Relaxed structures: PbSn3O4

In PbSn3O4, every Pb atom was replaced by Ge or Ba. Each began in the structure of PbSn3O4, and the atoms and the lattice relaxed within its symmetry.

PbSn3O4 (Cm), unstable to distortion according to a learned potential, relaxed in LDA (SIESTA):
{"group": "Cm", "cell": {"a": 4.804, "b": 4.718, "c": 11.824, "beta": 90.05}, "sites": [["O", "2a", 0.0122, 0.5, 0.0486], ["O", "2a", 0.0256, 0, 0.1792], ["O", "2a", 0.4654, 0.5, 0.6871], ["O", "2a", 0.4753, 0, 0.5523], ["Pb", "2a", 0.4845, 0.5, 0.4943], ["Sn", "2a", 0.0135, 0.5, 0.733], ["Sn", "2a", 0.0376, 0, 0.995], ["Sn", "2a", 0.4859, 0, 0.2275]]}

BaSn3O4 (Cm), unstable to distortion according to a learned potential, relaxed in LDA (SIESTA):
{"group": "Cm", "cell": {"a": 5.065, "b": 4.799, "c": 11.344, "beta": 92.01}, "sites": [["Ba", "2a", 0.4602, 0.5, 0.5163], ["O", "2a", 0.0396, 0.5, 0.9584], ["O", "2a", 0.0697, 0, 0.8116], ["O", "2a", 0.4067, 0.5, 0.2913], ["O", "2a", 0.4517, 0, 0.4496], ["Sn", "2a", 0.0924, 0, 0.0149], ["Sn", "2a", 0.4855, 0, 0.2637], ["Sn", "2a", 0.4942, 0, 0.7773]]}

BaSn3O4 (Cm), held on the lattice of PbSn3O4, relaxed in LDA (SIESTA):
{"group": "Cm", "cell": {"a": 4.807, "b": 4.716, "c": 11.825, "beta": 90.04}, "sites": [["Ba", "2a", 0.4684, 0.5, 0.4854], ["O", "2a", 0.025, 0.5, 0.0476], ["O", "2a", 0.0392, 0, 0.1814], ["O", "2a", 0.4504, 0.5, 0.703], ["O", "2a", 0.4661, 0, 0.5555], ["Sn", "2a", 0.0024, 0.5, 0.7355], ["Sn", "2a", 0.0545, 0, 0.9868], ["Sn", "2a", 0.494, 0, 0.2218]]}
